Relaxed structures: SnSi4C5

In SnSi4C5, one Si atom in 16 (site 4 of 4) was replaced by Ga or Ge. All runs used one cell of 40 atoms, in which the atoms and the lattice relaxed.

Ga substituting for Si (site 4 of 4) in SnSi4C5 (P3m1), 1 in 16, relaxed in r2SCAN (VASP):
{"group": "P3m1", "cell": {"a": 6.353, "c": 13.141}, "sites": [["C", "1a", 0, 0, 0.1411], ["C", "1a", 0, 0, 0.7669], ["C", "1b", "1/3", "2/3", 0.5683], ["C", "1b", "1/3", "2/3", 0.9495], ["C", "1c", "2/3", "1/3", 0.3259], ["C", "3d", 0.001, 0.5005, 0.141], ["C", "3d", 0.1666, 0.3331, 0.3287], ["C", "3d", 0.3352, 0.1676, 0.9513], ["C", "3d", 0.348, 0.174, 0.5651], ["C", "3d", 0.5003, 0.0005, 0.7578], ["Ga", "1a", 0, 0, 0.6144], ["Si", "1a", 0, 0, 0.9957], ["Si", "1b", "1/3", "2/3", 0.804], ["Si", "1c", "2/3", "1/3", 0.1858], ["Si", "3d", 0.1667, 0.3333, 0.1872], ["Si", "3d", 0.3317, 0.1658, 0.8061], ["Si", "3d", 0.5, 0.0001, 0.9963], ["Si", "3d", 0.5022, 0.0044, 0.6127], ["Sn", "1b", "1/3", "2/3", 0.4027], ["Sn", "3d", 0.3354, 0.1677, 0.4025]]}

Ga substituting for Si (site 4 of 4) in SnSi4C5 (P3m1), 1 in 16, relaxed in PBEsol (GPAW):
{"group": "P3m1", "cell": {"a": 6.36, "c": 13.148}, "sites": [["C", "1a", 0, 0, 0.1413], ["C", "1a", 0, 0, 0.7681], ["C", "1b", "1/3", "2/3", 0.5679], ["C", "1b", "1/3", "2/3", 0.9495], ["C", "1c", "2/3", "1/3", 0.3263], ["C", "3d", 0.0011, 0.5006, 0.1413], ["C", "3d", 0.1666, 0.3332, 0.3293], ["C", "3d", 0.3355, 0.1677, 0.9515], ["C", "3d", 0.3497, 0.1749, 0.5641], ["C", "3d", 0.5003, 0.0006, 0.7577], ["Ga", "1a", 0, 0, 0.6142], ["Si", "1a", 0, 0, 0.9955], ["Si", "1b", "1/3", "2/3", 0.8038], ["Si", "1c", "2/3", "1/3", 0.1857], ["Si", "3d", 0, 0.5, 0.9964], ["Si", "3d", 0.1667, 0.3333, 0.1874], ["Si", "3d", 0.3322, 0.1661, 0.806], ["Si", "3d", 0.5021, 0.0042, 0.6122], ["Sn", "1b", "1/3", "2/3", 0.403], ["Sn", "3d", 0.3356, 0.1678, 0.4024]]}

Ge substituting for Si (site 4 of 4) in SnSi4C5 (P3m1), 1 in 16, relaxed in r2SCAN (VASP):
{"group": "P3m1", "cell": {"a": 6.367, "c": 13.104}, "sites": [["C", "1a", 0, 0, 0.1417], ["C", "1a", 0, 0, 0.7633], ["C", "1b", "1/3", "2/3", 0.5679], ["C", "1b", "1/3", "2/3", 0.9502], ["C", "1c", "2/3", "1/3", 0.3275], ["C", "3d", 0.0004, 0.5002, 0.1415], ["C", "3d", 0.1669, 0.3338, 0.3291], ["C", "3d", 0.3341, 0.167, 0.9511], ["C", "3d", 0.3435, 0.1718, 0.5655], ["C", "3d", 0.5001, 0.0002, 0.758], ["Ge", "1a", 0, 0, 0.6129], ["Si", "1a", 0, 0, 0.9975], ["Si", "1b", "1/3", "2/3", 0.8054], ["Si", "1c", "2/3", "1/3", 0.1876], ["Si", "3d", 0.0002, 0.5001, 0.9976], ["Si", "3d", 0.1668, 0.3336, 0.1884], ["Si", "3d", 0.3342, 0.1671, 0.8066], ["Si", "3d", 0.5006, 0.0012, 0.6128], ["Sn", "1b", "1/3", "2/3", 0.3996], ["Sn", "3d", 0.3346, 0.1673, 0.3981]]}

Ge substituting for Si (site 4 of 4) in SnSi4C5 (P3m1), 1 in 16, relaxed in PBEsol (GPAW):
{"group": "P3m1", "cell": {"a": 6.372, "c": 13.105}, "sites": [["C", "1a", 0, 0, 0.1421], ["C", "1a", 0, 0, 0.7633], ["C", "1b", "1/3", "2/3", 0.5674], ["C", "1b", "1/3", "2/3", 0.9502], ["C", "1c", "2/3", "1/3", 0.3282], ["C", "3d", 0.0005, 0.5002, 0.1418], ["C", "3d", 0.1669, 0.3338, 0.3298], ["C", "3d", 0.3341, 0.1671, 0.9512], ["C", "3d", 0.3436, 0.1718, 0.5648], ["C", "3d", 0.5001, 0.0002, 0.7579], ["Ge", "1a", 0, 0, 0.6124], ["Si", "1a", 0, 0, 0.9974], ["Si", "1b", "1/3", "2/3", 0.805], ["Si", "1c", "2/3", "1/3", 0.1877], ["Si", "3d", 0.0003, 0.5001, 0.9975], ["Si", "3d", 0.1668, 0.3336, 0.1886], ["Si", "3d", 0.3343, 0.1672, 0.8063], ["Si", "3d", 0.5005, 0.0011, 0.6123], ["Sn", "1b", "1/3", "2/3", 0.4], ["Sn", "3d", 0.3346, 0.1673, 0.3984]]}
